Trigonal Ba2Ni2In from first principles

The starting structure is a calculated one from the Alexandria database (agm005870174).

We optimised the atoms and lattice with plane-wave PBEsol in our DFT code, keeping the symmetry. For comparison we relaxed it with the hybrid HSE06 (our DFT code), the machine-learned potential PET-OMat-S and r2SCAN (our DFT code).

Computing times, on virtual CPUs of a shared Intel Xeon server
Method | k-points | One run
PBEsol (our DFT code) | 10×10×10 | 7.7 min on 1 CPU
r2SCAN (our DFT code) | 10×10×10 | 96 s on 2 CPUs
MGGAC (VASP) | 10×10×10 | not given
HSEsol (our DFT code) | 8×8×8 | 7 min on 8 CPUs
HSE06 (our DFT code) | 8×8×8 | 5.2 min on 16 CPUs
PET-OMat-S | n/a | under 1 s on 1 CPU
PBEsol+DMFT (w2dynamics) | 10×10×10 | not given
One run is the wall time to compute the 5-atom cell from scratch, at fixed geometry with those k-points, plus any analysis of its bands, orbitals and charges, which differs between methods. DMFT's k-points and times are for primitive cells, which can have fewer atoms, and one run covers its bands and all the iterations of its loop.

The properties listed below are for a state with no moment on Ni. HSE06 tends to make a metal's bands too wide and its moments too large, so a GGA is often nearer to measurement. The density of states is a broadened average over interpolated bands, and can be 20% or more from the value at the Fermi level itself.

The crystal is trigonal (R-3m). Its primitive cell in JSON:
{"lattice_angstrom": [[2.2143, 3.8352, 0.0], [-2.2143, 3.8352, 0.0], [0.0, -2.5568, 9.4876]], "species": ["Ni", "Ni", "In", "Ba", "Ba"], "fractional": [[0.3195, 0.3195, 0.9584], [0.6805, 0.6805, 0.0416], [0.0, 0.0, 0.0], [0.4206, 0.4206, 0.2619], [0.5794, 0.5794, 0.7381]]}

Property | Method and value
Formation energy (eV/atom) | PBEsol gives −0.157, HSE06 gives −0.176, PET-OMat-S gives −0.150, r2SCAN gives −0.157
Volume per atom (Å³) | PBEsol gives 32.23, HSE06 gives 33.99, PET-OMat-S gives 33.58, r2SCAN gives 33.38
Density of states at E_F (states/eV per atom) | PBEsol gives 0.97, HSE06 gives 0.78, r2SCAN gives 0.94
Highest phonon at Γ (cm⁻¹) | PBEsol gives 217, HSE06 gives 197, PET-OMat-S gives 206, r2SCAN gives 210

It has no band gap in PBEsol. It has none in HSEsol or HSE06 either. Dynamical mean-field theory (PBEsol+DMFT in w2dynamics; U = 8.5 eV and J = 0.93 eV on Ni d) describes the paramagnet at 600 K. Such results depend on U and J. The paramagnet is a Fermi liquid. It has a mass enhancement of 1.1 and no large unscreened d moment.

At 0 K, PBEsol finds almost no stiffness against one strain, though HSE06 finds no imaginary vibration at the zone centre.